Relaxed structures: Fe11Co

The amount of Al in Fe11Co was varied, by putting it in place of one Fe atom (site 6 of 6) in cells of 48 and 12 atoms. In each cell the atoms and the lattice relaxed.

Fe11Co (P-6m2), relaxed in r2SCAN (our DFT code) (doubtful: the cells may be in different spin or electronic states, so their differences needn't come from the stated change):
{"group": "P-6m2", "cell": {"a": 2.433, "c": 23.103}, "sites": [["Co", "1f", "2/3", "1/3", 0.5], ["Fe", "1e", "2/3", "1/3", 0], ["Fe", "2h", "1/3", "2/3", 0.0833], ["Fe", "2h", "1/3", "2/3", 0.2499], ["Fe", "2h", "1/3", "2/3", 0.4154], ["Fe", "2i", "2/3", "1/3", 0.1664], ["Fe", "2i", "2/3", "1/3", 0.3332]]}

Fe11Co (P-6m2), relaxed in AM05 (VASP) (doubtful: the cells may be in different spin or electronic states, so their differences needn't come from the stated change):
{"group": "P-6m2", "cell": {"a": 2.422, "c": 23.022}, "sites": [["Co", "1f", "2/3", "1/3", 0.5], ["Fe", "1e", "2/3", "1/3", 0], ["Fe", "2h", "1/3", "2/3", 0.0833], ["Fe", "2h", "1/3", "2/3", 0.25], ["Fe", "2h", "1/3", "2/3", 0.4155], ["Fe", "2i", "2/3", "1/3", 0.1664], ["Fe", "2i", "2/3", "1/3", 0.3332]]}

Fe11Co (P-6m2), relaxed in HISS (our DFT code) (doubtful: the cells may be in different spin or electronic states, so their differences needn't come from the stated change):
{"group": "P-6m2", "cell": {"a": 2.414, "c": 23.793}, "sites": [["Co", "1f", "2/3", "1/3", 0.5], ["Fe", "1e", "2/3", "1/3", 0], ["Fe", "2h", "1/3", "2/3", 0.0815], ["Fe", "2h", "1/3", "2/3", 0.2462], ["Fe", "2h", "1/3", "2/3", 0.4158], ["Fe", "2i", "2/3", "1/3", 0.1624], ["Fe", "2i", "2/3", "1/3", 0.3315]]}

Fe11Co (P-6m2), relaxed in LDA (CP2K) (doubtful: the cells may be in different spin or electronic states, so their differences needn't come from the stated change):
{"group": "P-6m2", "cell": {"a": 2.41, "c": 22.915}, "sites": [["Co", "1f", "2/3", "1/3", 0.5], ["Fe", "1e", "2/3", "1/3", 0], ["Fe", "2h", "1/3", "2/3", 0.0833], ["Fe", "2h", "1/3", "2/3", 0.2499], ["Fe", "2h", "1/3", "2/3", 0.4155], ["Fe", "2i", "2/3", "1/3", 0.1664], ["Fe", "2i", "2/3", "1/3", 0.3332]]}

Al substituting for Fe (site 6 of 6) in Fe11Co (P-6m2), 2.27% Al, spin-polarized, relaxed in r2SCAN (our DFT code) (doubtful: the cells may be in different spin or electronic states, so their differences needn't come from the stated change):
{"group": "P3m1", "cell": {"a": 5.073, "c": 26.107}, "sites": [["Al", "1a", 0, 0, 0.4188], ["Co", "1c", "2/3", "1/3", 0.5007], ["Co", "3d", 0.1652, 0.3305, 0.4999], ["Fe", "1a", 0, 0, 0.084], ["Fe", "1a", 0, 0, 0.2526], ["Fe", "1a", 0, 0, 0.5828], ["Fe", "1a", 0, 0, 0.7478], ["Fe", "1a", 0, 0, 0.9161], ["Fe", "1c", "2/3", "1/3", 0.1682], ["Fe", "1c", "2/3", "1/3", 0.3357], ["Fe", "1c", "2/3", "1/3", 0.6627], ["Fe", "1c", "2/3", "1/3", 0.8319], ["Fe", "1c", "2/3", "1/3", 0], ["Fe", "3d", 0.0002, 0.5001, 0.0841], ["Fe", "3d", 0.0002, 0.5001, 0.7478], ["Fe", "3d", 0.0047, 0.5023, 0.5796], ["Fe", "3d", 0.0062, 0.5031, 0.4196], ["Fe", "3d", 0.1665, 0.3331, 0.8318], ["Fe", "3d", 0.1666, 0.3333, 0.1681], ["Fe", "3d", 0.1667, 0.3334, 0.0001], ["Fe", "3d", 0.1677, 0.3353, 0.6643], ["Fe", "3d", 0.1688, 0.3376, 0.3364], ["Fe", "3d", 0.5001, 0.0001, 0.9159], ["Fe", "3d", 0.5002, 0.0005, 0.2521]]}

Al substituting for Fe (site 6 of 6) in Fe11Co (P-6m2), 2.27% Al, spin-polarized, relaxed in PBEsol (our DFT code) (doubtful):
{"group": "P3m1", "cell": {"a": 4.876, "c": 23.332}, "sites": [["Al", "1a", 0, 0, 0.4173], ["Co", "1c", "2/3", "1/3", 0.5013], ["Co", "3d", 0.1683, 0.3365, 0.5031], ["Fe", "1a", 0, 0, 0.0824], ["Fe", "1a", 0, 0, 0.2486], ["Fe", "1a", 0, 0, 0.5863], ["Fe", "1a", 0, 0, 0.7508], ["Fe", "1a", 0, 0, 0.9167], ["Fe", "1c", "2/3", "1/3", 0.1654], ["Fe", "1c", "2/3", "1/3", 0.3316], ["Fe", "1c", "2/3", "1/3", 0.6683], ["Fe", "1c", "2/3", "1/3", 0.8339], ["Fe", "1c", "2/3", "1/3", 0.9994], ["Fe", "3d", 0, 0.5, 0.5863], ["Fe", "3d", 0.0004, 0.5002, 0.2478], ["Fe", "3d", 0.0014, 0.5007, 0.7509], ["Fe", "3d", 0.0015, 0.5008, 0.9166], ["Fe", "3d", 0.0018, 0.5009, 0.0822], ["Fe", "3d", 0.1669, 0.3338, 0.6679], ["Fe", "3d", 0.1673, 0.3347, 0.1652], ["Fe", "3d", 0.1675, 0.335, 0.9994], ["Fe", "3d", 0.1675, 0.3351, 0.8338], ["Fe", "3d", 0.1699, 0.3398, 0.3299], ["Fe", "3d", 0.5006, 0.0013, 0.4162]]}

Al substituting for Fe (site 6 of 6) in Fe11Co (P-6m2), 9.09% Al, spin-polarized, relaxed in r2SCAN (our DFT code) (doubtful: the cells may be in different spin or electronic states, so their differences needn't come from the stated change):
12
Lattice="2.5632 0 0 -1.2816 2.2198 0 0 0 25.7617" pbc="T T T"
Fe 1.282 0.74 0
Fe 0 1.48 2.182
Fe 1.282 0.74 4.364
Fe 0 1.48 6.544
Fe 1.282 0.74 8.715
Al 0 1.48 10.847
Co 1.282 0.74 12.893
Fe 0 1.48 14.897
Fe 1.282 0.74 17.048
Fe 0 1.48 19.221
Fe 1.282 0.74 21.398
Fe 0 1.48 23.581

Al substituting for Fe (site 6 of 6) in Fe11Co (P-6m2), 9.09% Al, spin-polarized, relaxed in PBEsol (our DFT code) (doubtful: the cells may be in different spin or electronic states, so their differences needn't come from the stated change):
12
Lattice="2.4613 0 0 -1.2306 2.1315 0 0 0 23.1082" pbc="T T T"
Fe 0 1.421 1.888
Fe 1.231 0.711 3.811
Fe 0 1.421 5.707
Fe 1.231 0.711 7.592
Al 0 1.421 9.637
Co 1.231 0.711 11.636
Fe 0 1.421 13.57
Fe 1.231 0.711 15.451
Fe 0 1.421 17.361
Fe 1.231 0.711 19.278
Fe 0 1.421 21.184
Fe 1.231 0.711 23.087

Al substituting for Fe (site 6 of 6) in Fe11Co (P-6m2), 9.09% Al, spin-polarized, relaxed in AM05 (VASP) (doubtful: the cells may be in different spin or electronic states, so their differences needn't come from the stated change):
12
Lattice="2.5091 0 0 -1.2546 2.173 0 0 0 24.9734" pbc="T T T"
Fe 1.255 0.724 0.031
Fe 0 1.449 2.154
Fe 1.255 0.724 4.276
Fe 0 1.449 6.387
Fe 1.255 0.724 8.439
Al 0 1.449 10.47
Co 1.255 0.724 12.441
Fe 0 1.449 14.385
Fe 1.255 0.724 16.504
Fe 0 1.449 18.631
Fe 1.255 0.724 20.756
Fe 0 1.449 22.881

Al substituting for Fe (site 6 of 6) in Fe11Co (P-6m2), 9.09% Al, spin-polarized, relaxed in HSE06 (our DFT code) (doubtful: the cells may be in different spin or electronic states, so their differences needn't come from the stated change):
12
Lattice="2.634 0 0 -1.317 2.2811 0 0 0 26.1565" pbc="T T T"
Fe 0 1.521 2.202
Fe 1.317 0.76 4.427
Fe 0 1.521 6.662
Fe 1.317 0.76 8.87
Al 0 1.521 11.038
Co 1.317 0.76 13.151
Fe 0 1.521 15.131
Fe 1.317 0.76 17.262
Fe 0 1.521 19.472
Fe 1.317 0.76 21.714
Fe 0 1.521 23.94
Fe 1.317 0.76 26.148

Al substituting for Fe (site 6 of 6) in Fe11Co (P-6m2), 9.09% Al, spin-polarized, relaxed in HISS (our DFT code) (doubtful: the cells may be in different spin or electronic states, so their differences needn't come from the stated change):
12
Lattice="2.6513 0 0 -1.3256 2.2961 0 0 0 26.4536" pbc="T T T"
Fe 1.326 0.765 0.01
Fe 0 1.531 2.243
Fe 1.326 0.765 4.481
Fe 0 1.531 6.728
Fe 1.326 0.765 8.949
Al 0 1.531 11.113
Co 1.326 0.765 13.192
Fe 0 1.531 15.292
Fe 1.326 0.765 17.521
Fe 0 1.531 19.754
Fe 1.326 0.765 21.987
Fe 0 1.531 24.225
